Relaxed structures: LuAu

Biaxial strain was applied to LuAu in the (001) plane. Positive strain is tensile. The atoms and the rest of the lattice relaxed, so that the only stress is the imposed one.

LuAu (Pm-3m), relaxed in WC (GPAW):
{"group": "Pm-3m", "cell": {"a": 3.482}, "sites": [["Au", "1a", 0, 0, 0], ["Lu", "1b", 0.5, 0.5, 0.5]]}

LuAu (Pm-3m), relaxed in LAK (VASP):
{"group": "Pm-3m", "cell": {"a": 3.544}, "sites": [["Au", "1a", 0, 0, 0], ["Lu", "1b", 0.5, 0.5, 0.5]]}

LuAu (Pm-3m), +1% biaxial strain in the (001) plane, relaxed in r2SCAN (VASP) (doubtful):
{"group": "P4/mmm", "cell": {"a": 3.544, "c": 3.448}, "sites": [["Au", "1a", 0, 0, 0], ["Lu", "1d", 0.5, 0.5, 0.5]]}

LuAu (Pm-3m), +1% biaxial strain in the (001) plane, relaxed in PBEsol (VASP):
{"group": "P4/mmm", "cell": {"a": 3.514, "c": 3.418}, "sites": [["Au", "1a", 0, 0, 0], ["Lu", "1d", 0.5, 0.5, 0.5]]}

LuAu (Pm-3m), +1% biaxial strain in the (001) plane, relaxed in WC (GPAW):
{"group": "P4/mmm", "cell": {"a": 3.517, "c": 3.423}, "sites": [["Au", "1a", 0, 0, 0], ["Lu", "1d", 0.5, 0.5, 0.5]]}

LuAu (Pm-3m), +1% biaxial strain in the (001) plane, relaxed in LAK (VASP):
{"group": "P4/mmm", "cell": {"a": 3.579, "c": 3.492}, "sites": [["Au", "1a", 0, 0, 0], ["Lu", "1d", 0.5, 0.5, 0.5]]}

LuAu (Pm-3m), +2% biaxial strain in the (001) plane, relaxed in r2SCAN (VASP) (doubtful):
{"group": "P4/mmm", "cell": {"a": 3.579, "c": 3.418}, "sites": [["Au", "1a", 0, 0, 0], ["Lu", "1d", 0.5, 0.5, 0.5]]}

LuAu (Pm-3m), +2% biaxial strain in the (001) plane, relaxed in PBEsol (VASP):
{"group": "P4/mmm", "cell": {"a": 3.549, "c": 3.39}, "sites": [["Au", "1a", 0, 0, 0], ["Lu", "1d", 0.5, 0.5, 0.5]]}

LuAu (Pm-3m), +2% biaxial strain in the (001) plane, relaxed in WC (GPAW):
{"group": "P4/mmm", "cell": {"a": 3.552, "c": 3.394}, "sites": [["Au", "1a", 0, 0, 0], ["Lu", "1d", 0.5, 0.5, 0.5]]}

LuAu (Pm-3m), +2% biaxial strain in the (001) plane, relaxed in LAK (VASP):
{"group": "P4/mmm", "cell": {"a": 3.614, "c": 3.465}, "sites": [["Au", "1a", 0, 0, 0], ["Lu", "1d", 0.5, 0.5, 0.5]]}

LuAu (Pm-3m), +3% biaxial strain in the (001) plane, relaxed in r2SCAN (VASP):
{"group": "P4/mmm", "cell": {"a": 3.614, "c": 3.394}, "sites": [["Au", "1a", 0, 0, 0], ["Lu", "1d", 0.5, 0.5, 0.5]]}

LuAu (Pm-3m), +3% biaxial strain in the (001) plane, relaxed in WC (GPAW):
{"group": "P4/mmm", "cell": {"a": 3.587, "c": 3.368}, "sites": [["Au", "1a", 0, 0, 0], ["Lu", "1d", 0.5, 0.5, 0.5]]}

LuAu (Pm-3m), +3% biaxial strain in the (001) plane, relaxed in LAK (VASP):
{"group": "P4/mmm", "cell": {"a": 3.649, "c": 3.447}, "sites": [["Au", "1a", 0, 0, 0], ["Lu", "1d", 0.5, 0.5, 0.5]]}

LuAu (Pm-3m), +3% biaxial strain in the (001) plane, other dimensions held, relaxed in r2SCAN (VASP):
{"group": "P4/mmm", "cell": {"a": 3.614, "c": 3.509}, "sites": [["Au", "1a", 0, 0, 0], ["Lu", "1d", 0.5, 0.5, 0.5]]}

LuAu (Pm-3m), +3% biaxial strain in the (001) plane, other dimensions held, relaxed in WC (GPAW):
{"group": "P4/mmm", "cell": {"a": 3.587, "c": 3.482}, "sites": [["Au", "1a", 0, 0, 0], ["Lu", "1d", 0.5, 0.5, 0.5]]}

LuAu (Pm-3m), +3% biaxial strain in the (001) plane, other dimensions held, relaxed in LAK (VASP):
{"group": "P4/mmm", "cell": {"a": 3.649, "c": 3.543}, "sites": [["Au", "1a", 0, 0, 0], ["Lu", "1d", 0.5, 0.5, 0.5]]}
